Relaxed structures: Ti2CrN3

Films of Ti2CrN3 with (010) faces were cut to different thicknesses. Each has the bulk's composition, and bare surfaces. The in-plane lattice was held at the bulk's, and all atoms relaxed.

The (010) surface of Ti2CrN3 (Immm), 4.2 Å film, spin-polarized, relaxed in PBE (Quantum ESPRESSO):
12
Lattice="8.8856 0 0 0 2.9855 0 0 0 15.1086" pbc="T T F"
N 0 0 6.333
N 2.986 0 6.535
N 5.9 0 6.535
Ti 1.466 1.493 6.563
Ti 7.42 1.493 6.563
Cr 4.443 1.493 6.665
Cr 0 0 8.444
Ti 2.977 0 8.546
Ti 5.909 0 8.546
N 1.457 1.493 8.574
N 7.429 1.493 8.574
N 4.443 1.493 8.776

The (010) surface of Ti2CrN3 (Immm), 6.3 Å film, spin-polarized, relaxed in PBE (Quantum ESPRESSO):
18
Lattice="8.8856 0 0 0 2.9855 0 0 0 17.2173" pbc="T T F"
N 0 0 6.437
N 2.955 0 6.458
N 5.93 0 6.458
Cr 4.443 1.493 6.528
Ti 1.474 1.493 6.638
Ti 7.411 1.493 6.638
Cr 0 0 8.609
Ti 3.05 0 8.609
Ti 5.835 0 8.609
N 1.451 1.493 8.609
N 4.443 1.493 8.609
N 7.435 1.493 8.609
Ti 1.474 1.493 10.579
Ti 7.411 1.493 10.579
Cr 4.443 1.493 10.69
N 0 0 10.781
N 2.955 0 10.759
N 5.93 0 10.759

The (010) surface of Ti2CrN3 (Immm), 8.4 Å film, spin-polarized, relaxed in PBE (Quantum ESPRESSO):
24
Lattice="8.8856 0 0 0 2.9855 0 0 0 19.3259" pbc="T T F"
N 0 0 6.399
N 2.96 0 6.481
N 5.925 0 6.481
Ti 1.49 1.493 6.609
Cr 4.443 1.493 6.565
Ti 7.396 1.493 6.609
Cr 0 0 8.53
Ti 3.035 0 8.648
Ti 5.851 0 8.648
N 1.456 1.493 8.575
N 7.429 1.493 8.575
N 4.443 1.493 8.653
N 0 0 10.673
Ti 1.408 1.493 10.678
Ti 7.477 1.493 10.678
N 2.987 0 10.751
N 5.899 0 10.751
Cr 4.443 1.493 10.796
Ti 2.953 0 12.717
Ti 5.932 0 12.717
Cr 0 0 12.761
N 1.482 1.493 12.845
N 7.403 1.493 12.845
N 4.443 1.493 12.927
